Relaxed structures: ReSTe

In ReSTe, one Re atom in 16 was replaced by Cu or Sn. All runs used one cell of 48 atoms, in which the atoms and the lattice relaxed.

Cu substituting for Re in ReSTe (F-43m), 1 in 16, relaxed in r2SCAN:
{"group": "R3m", "cell": {"a": 14.216, "c": 18.053}, "sites": [["Cu", "3a", 0, 0, 0.1286], ["Re", "9b", 0.1019, 0.2037, 0.3052], ["Re", "9b", 0.128, 0.064, 0.9546], ["Re", "9b", 0.1673, 0.3347, 0.4291], ["Re", "18c", 0.101, 0.3976, 0.301], ["S", "3a", 0, 0, 0.8595], ["S", "9b", 0.0038, 0.5019, 0.8753], ["S", "9b", 0.0729, 0.1459, 0.0417], ["S", "9b", 0.1608, 0.0804, 0.7076], ["S", "18c", 0.0838, 0.4114, 0.0439], ["Te", "3a", 0, 0, 0.3762], ["Te", "9b", 0.0861, 0.1722, 0.5422], ["Te", "9b", 0.168, 0.084, 0.2195], ["Te", "9b", 0.1699, 0.3398, 0.7008], ["Te", "18c", 0.0808, 0.4126, 0.5396]]}

Cu substituting for Re in ReSTe (F-43m), 1 in 16, relaxed in PBEsol:
{"group": "R3m", "cell": {"a": 14.058, "c": 17.857}, "sites": [["Cu", "3a", 0, 0, 0.1293], ["Re", "9b", 0.1016, 0.2032, 0.3051], ["Re", "9b", 0.1288, 0.0644, 0.9546], ["Re", "9b", 0.1674, 0.3347, 0.4295], ["Re", "18c", 0.1008, 0.398, 0.3009], ["S", "3a", 0, 0, 0.8581], ["S", "9b", 0.0038, 0.5019, 0.8737], ["S", "9b", 0.0731, 0.1461, 0.043], ["S", "9b", 0.1585, 0.0793, 0.7081], ["S", "18c", 0.0848, 0.4102, 0.0443], ["Te", "3a", 0, 0, 0.3769], ["Te", "9b", 0.0856, 0.1712, 0.5418], ["Te", "9b", 0.1697, 0.0849, 0.2191], ["Te", "9b", 0.17, 0.3401, 0.7017], ["Te", "18c", 0.0801, 0.413, 0.5392]]}

Cu substituting for Re in ReSTe (F-43m), 1 in 16, relaxed in HSE06:
{"group": "R3m", "cell": {"a": 14.124, "c": 18.0}, "sites": [["Cu", "3a", 0, 0, 0.1293], ["Re", "9b", 0.1019, 0.2038, 0.3057], ["Re", "9b", 0.1276, 0.0638, 0.9538], ["Re", "9b", 0.1675, 0.335, 0.4291], ["Re", "18c", 0.101, 0.3977, 0.3011], ["S", "3a", 0, 0, 0.8587], ["S", "9b", 0.0042, 0.5021, 0.8757], ["S", "9b", 0.0726, 0.1452, 0.0409], ["S", "9b", 0.1605, 0.0803, 0.7076], ["S", "18c", 0.0836, 0.4111, 0.044], ["Te", "3a", 0, 0, 0.3765], ["Te", "9b", 0.0862, 0.1724, 0.5424], ["Te", "9b", 0.1684, 0.0842, 0.2206], ["Te", "9b", 0.1704, 0.3407, 0.7004], ["Te", "18c", 0.0806, 0.412, 0.5394]]}

Sn substituting for Re in ReSTe (F-43m), 1 in 16, spin-polarized, relaxed in r2SCAN:
{"group": "R3m", "cell": {"a": 14.305, "c": 18.157}, "sites": [["Re", "9b", 0.1023, 0.2045, 0.307], ["Re", "9b", 0.1294, 0.0647, 0.9519], ["Re", "9b", 0.1676, 0.3353, 0.4291], ["Re", "18c", 0.1012, 0.3977, 0.3012], ["S", "3a", 0, 0, 0.8583], ["S", "9b", 0.0048, 0.5024, 0.8767], ["S", "9b", 0.0778, 0.1556, 0.0342], ["S", "9b", 0.1616, 0.0808, 0.7073], ["S", "18c", 0.082, 0.411, 0.0447], ["Sn", "3a", 0, 0, 0.1315], ["Te", "3a", 0, 0, 0.377], ["Te", "9b", 0.0864, 0.1728, 0.5427], ["Te", "9b", 0.17, 0.34, 0.6995], ["Te", "9b", 0.1798, 0.0899, 0.2277], ["Te", "18c", 0.082, 0.4121, 0.5383]]}

Sn substituting for Re in ReSTe (F-43m), 1 in 16, spin-polarized, relaxed in PBEsol:
{"group": "R3m", "cell": {"a": 14.142, "c": 17.963}, "sites": [["Re", "9b", 0.102, 0.2039, 0.3069], ["Re", "9b", 0.1301, 0.065, 0.9517], ["Re", "9b", 0.1677, 0.3353, 0.4294], ["Re", "18c", 0.1009, 0.3981, 0.301], ["S", "3a", 0, 0, 0.8568], ["S", "9b", 0.0051, 0.5025, 0.8752], ["S", "9b", 0.0786, 0.1572, 0.0345], ["S", "9b", 0.1593, 0.0797, 0.7077], ["S", "18c", 0.0829, 0.4098, 0.0452], ["Sn", "3a", 0, 0, 0.132], ["Te", "3a", 0, 0, 0.3776], ["Te", "9b", 0.0859, 0.1719, 0.5422], ["Te", "9b", 0.1702, 0.3404, 0.7003], ["Te", "9b", 0.1825, 0.0912, 0.2278], ["Te", "18c", 0.0813, 0.4125, 0.5381]]}

Sn substituting for Re in ReSTe (F-43m), 1 in 16, spin-polarized, relaxed in HSE06:
{"group": "R3m", "cell": {"a": 14.214, "c": 18.073}, "sites": [["Re", "9b", 0.1023, 0.2045, 0.307], ["Re", "9b", 0.1291, 0.0645, 0.9518], ["Re", "9b", 0.1677, 0.3354, 0.429], ["Re", "18c", 0.1011, 0.3976, 0.3012], ["S", "3a", 0, 0, 0.858], ["S", "9b", 0.005, 0.5025, 0.8768], ["S", "9b", 0.0778, 0.1555, 0.0345], ["S", "9b", 0.1615, 0.0807, 0.7072], ["S", "18c", 0.0821, 0.411, 0.0447], ["Sn", "3a", 0, 0, 0.1315], ["Te", "3a", 0, 0, 0.3769], ["Te", "9b", 0.0866, 0.1733, 0.5428], ["Te", "9b", 0.1703, 0.3406, 0.6991], ["Te", "9b", 0.1796, 0.0898, 0.2281], ["Te", "18c", 0.0819, 0.4118, 0.5383]]}
